Tetragonal Zr4Pd4Cu4Ga2AlIn from first principles

Zr4Pd4Cu4Ga2AlIn was modelled from Zr2Pd2Cu2GaAl (P-4m2) by replacing 50% of the Al by In in an ordered pattern.

VASP relaxed the cell in r2SCAN, with PBE PAW potentials (Al, Cu, Ga_d, Zr_sv, Pd, In_d), a 500 eV cutoff, Gaussian smearing of 0.1 eV. A copy was also relaxed with the machine-learned potential SevenNet-l3i5.

Computing times, on virtual CPUs of a shared Intel Xeon server
Method | k-points | One run
r2SCAN (VASP) | 5×5×5 | not given
r2SCAN (GPAW) | 5×5×5 | 32 min on 8 CPUs
SevenNet-l3i5 | n/a | under 1 s on 1 CPU
One run is the wall time to compute the 16-atom cell from scratch, at fixed geometry with those k-points, plus any analysis of its bands, orbitals and charges, which differs between methods.

The density of states is a broadened average over interpolated bands, and can be 20% or more from the value at the Fermi level itself. The k-mesh alone can make changes of about 3% in the density of states, so its trend here is hardly resolved.

The crystal is tetragonal (I-42m). Its primitive cell in extended XYZ format, in Å:
16
Lattice="-4.4699 4.4699 0 -4.4699 -4.4699 0 4.4699 0 6.4428" pbc="T T T"
In 0 0 3.221
Al -4.47 0 3.221
Cu 0 2.39 4.86
Cu 0 -2.39 4.86
Cu -6.55 0 1.583
Cu -2.39 0 1.583
Ga -2.235 -2.235 0
Ga -2.235 2.235 0
Zr 0 0 0.105
Zr 0 0 6.337
Zr -2.235 -2.235 3.221
Zr -2.235 2.235 3.221
Pd -4.47 -2.088 1.58
Pd -4.47 2.088 1.58
Pd 2.382 0 4.863
Pd -2.382 0 4.863

At 0 K, SevenNet-l3i5 finds a vibration that is very soft or unstable. Its r2SCAN energy of mixing from Zr2Pd2Cu2GaAl and Zr2Pd2Cu2GaIn in the P-4m2 structure is −7 meV/atom.

Formation energy (eV/atom): r2SCAN gives −0.573, SevenNet-l3i5 gives −0.541
Volume per atom (Å³): r2SCAN gives 16.09, SevenNet-l3i5 gives 16.42
Bulk modulus (GPa): SevenNet-l3i5 gives 125
Density of states within 0.4 eV of E_F (states/eV per atom): r2SCAN gives 0.39

It has no band gap in r2SCAN.